Relaxed structures: SrTiN2O8

Biaxial strain was applied to SrTiN2O8 in the (100) plane. Positive strain is tensile. The atoms and the rest of the lattice relaxed, so that the only stress is the imposed one.

SrTiN2O8 (C2/c), -1.2% biaxial strain in the (100) plane, relaxed in r2SCAN (VASP):
{"group": "C2/c", "cell": {"a": 16.351, "b": 4.767, "c": 7.678, "beta": 114.47}, "sites": [["N", "8f", 0.1433, 0.2398, 0.256], ["O", "8f", 0.0625, 0.2895, 0.1194], ["O", "8f", 0.1432, 0.022, 0.8365], ["O", "8f", 0.1626, 0.4375, 0.4046], ["O", "8f", 0.2107, 0.2429, 0.1972], ["Sr", "4e", 0, 0.2995, 0.75], ["Ti", "4c", 0.25, 0.25, 0]]}

SrTiN2O8 (C2/c), -1.2% biaxial strain in the (100) plane, relaxed in PBEsol (VASP):
{"group": "C2/c", "cell": {"a": 16.318, "b": 4.753, "c": 7.689, "beta": 114.95}, "sites": [["N", "8f", 0.1427, 0.2394, 0.2535], ["O", "8f", 0.0617, 0.2928, 0.1174], ["O", "8f", 0.1424, 0.0238, 0.8328], ["O", "8f", 0.1632, 0.4365, 0.4042], ["O", "8f", 0.2099, 0.2419, 0.1945], ["Sr", "4e", 0, 0.3041, 0.75], ["Ti", "4c", 0.25, 0.25, 0]]}

SrTiN2O8 (C2/c), -2.4% biaxial strain in the (100) plane, relaxed in r2SCAN (VASP):
{"group": "C2/c", "cell": {"a": 16.446, "b": 4.71, "c": 7.585, "beta": 113.88}, "sites": [["N", "8f", 0.1432, 0.239, 0.2578], ["O", "8f", 0.0632, 0.2897, 0.1207], ["O", "8f", 0.143, 0.0273, 0.8361], ["O", "8f", 0.1622, 0.4353, 0.4083], ["O", "8f", 0.2105, 0.2439, 0.1985], ["Sr", "4e", 0, 0.2958, 0.75], ["Ti", "4c", 0.25, 0.25, 0]]}

SrTiN2O8 (C2/c), -2.4% biaxial strain in the (100) plane, relaxed in PBEsol (VASP):
{"group": "C2/c", "cell": {"a": 16.417, "b": 4.696, "c": 7.596, "beta": 114.36}, "sites": [["N", "8f", 0.1427, 0.2386, 0.2552], ["O", "8f", 0.0625, 0.2931, 0.1186], ["O", "8f", 0.1421, 0.0292, 0.8322], ["O", "8f", 0.1628, 0.4341, 0.4079], ["O", "8f", 0.2099, 0.2427, 0.1958], ["Sr", "4e", 0, 0.3004, 0.75], ["Ti", "4c", 0.25, 0.25, 0]]}

SrTiN2O8 (C2/c), -3.6% biaxial strain in the (100) plane, relaxed in r2SCAN (VASP):
{"group": "C2/c", "cell": {"a": 16.551, "b": 4.652, "c": 7.492, "beta": 113.29}, "sites": [["N", "8f", 0.1431, 0.2379, 0.2595], ["O", "8f", 0.0639, 0.2897, 0.1221], ["O", "8f", 0.1428, 0.0331, 0.8353], ["O", "8f", 0.1618, 0.4326, 0.4123], ["O", "8f", 0.2103, 0.2449, 0.1998], ["Sr", "4e", 0, 0.2917, 0.75], ["Ti", "4c", 0.25, 0.25, 0]]}

SrTiN2O8 (C2/c), -3.6% biaxial strain in the (100) plane, relaxed in PBEsol (VASP):
{"group": "C2/c", "cell": {"a": 16.517, "b": 4.638, "c": 7.502, "beta": 113.74}, "sites": [["N", "8f", 0.1426, 0.2377, 0.2571], ["O", "8f", 0.0632, 0.2929, 0.1201], ["O", "8f", 0.142, 0.0347, 0.832], ["O", "8f", 0.1623, 0.432, 0.4116], ["O", "8f", 0.2097, 0.2437, 0.1973], ["Sr", "4e", 0, 0.2958, 0.75], ["Ti", "4c", 0.25, 0.25, 0]]}

SrTiN2O8 (C2/c), -3.6% biaxial strain in the (100) plane, other dimensions held, relaxed in r2SCAN (VASP):
{"group": "C2/c", "cell": {"a": 16.168, "b": 4.652, "c": 7.492, "beta": 114.28}, "sites": [["N", "8f", 0.142, 0.238, 0.2579], ["O", "8f", 0.0608, 0.2879, 0.1177], ["O", "8f", 0.1418, 0.0314, 0.8352], ["O", "8f", 0.1606, 0.4323, 0.412], ["O", "8f", 0.2113, 0.2461, 0.2021], ["Sr", "4e", 0, 0.2981, 0.75], ["Ti", "4c", 0.25, 0.25, 0]]}

SrTiN2O8 (C2/c), -3.6% biaxial strain in the (100) plane, other dimensions held, relaxed in PBEsol (VASP):
{"group": "C2/c", "cell": {"a": 16.121, "b": 4.638, "c": 7.502, "beta": 114.75}, "sites": [["N", "8f", 0.1414, 0.2374, 0.2554], ["O", "8f", 0.06, 0.291, 0.1155], ["O", "8f", 0.1409, 0.0333, 0.8315], ["O", "8f", 0.1612, 0.431, 0.4116], ["O", "8f", 0.2107, 0.2447, 0.1997], ["Sr", "4e", 0, 0.3028, 0.75], ["Ti", "4c", 0.25, 0.25, 0]]}
